Relaxed structures: HfZrGe2O8

One point defect at a time was put into HfZrGe2O8: Ge vacancy (site 2 of 2); F interstitial. The perfect cell has 24 atoms. Its lattice was held, and the atoms relaxed.

A neutral Ge vacancy (site 2 of 2) in HfZrGe2O8 (C2), 24-atom cell, spin-polarized, relaxed in r2SCAN (VASP):
23
Lattice="-2.4308 -2.4308 5.266 2.4308 2.4308 5.266 -4.8616 4.8616 0" pbc="T T T"
O -1.357 0.873 0.858
O -3.623 4.107 0.884
Zr -2.431 4.862 2.682
O -4.068 3.732 3.528
O -0.906 1.057 3.597
O -1.674 -1.178 4.37
O -3.188 1.178 4.37
O -1.561 3.779 4.417
O -3.301 5.944 4.417
Hf -4.849 0.049 5.264
Ge -2.329 2.438 5.263
Ge 2.329 2.423 5.263
Hf -4.874 4.813 5.264
O -1.073 1.558 6.124
O -3.669 3.185 6.15
O -1.076 -0.924 6.943
O -3.786 0.924 6.943
O -1.122 4.072 7.005
O -3.739 5.651 7.005
Zr 0 2.431 7.852
Ge -2.431 4.862 7.895
O -3.224 3.561 8.794
O -1.525 1.374 8.863

A neutral Ge vacancy (site 2 of 2) in HfZrGe2O8 (C2), 24-atom cell, spin-polarized, relaxed in PBEsol (Quantum ESPRESSO) (doubtful: it relaxed to a cell whose proportions differ from the given one's by over 8%):
23
Lattice="-2.431 -2.431 5.2525 2.431 2.431 5.2525 -4.8619 4.8619 0" pbc="T T T"
O -1.356 0.881 0.894
O -3.655 4.094 0.882
Zr -2.431 4.862 2.648
O -4.065 3.732 3.518
O -0.945 1.037 3.635
O -1.669 -1.213 4.341
O -3.193 1.213 4.341
O -1.544 3.785 4.387
O -3.318 5.939 4.387
Ge -2.293 2.442 5.245
Ge 2.293 2.42 5.245
Hf -4.831 0.058 5.252
Hf -4.893 4.804 5.252
O -1.075 1.55 6.146
O -3.638 3.199 6.134
O -1.049 -0.967 6.895
O -3.813 0.967 6.895
O -1.122 4.064 6.974
O -3.74 5.66 6.974
Zr 0 2.431 7.861
Ge -2.431 4.862 7.866
O -3.228 3.561 8.771
O -1.486 1.394 8.887
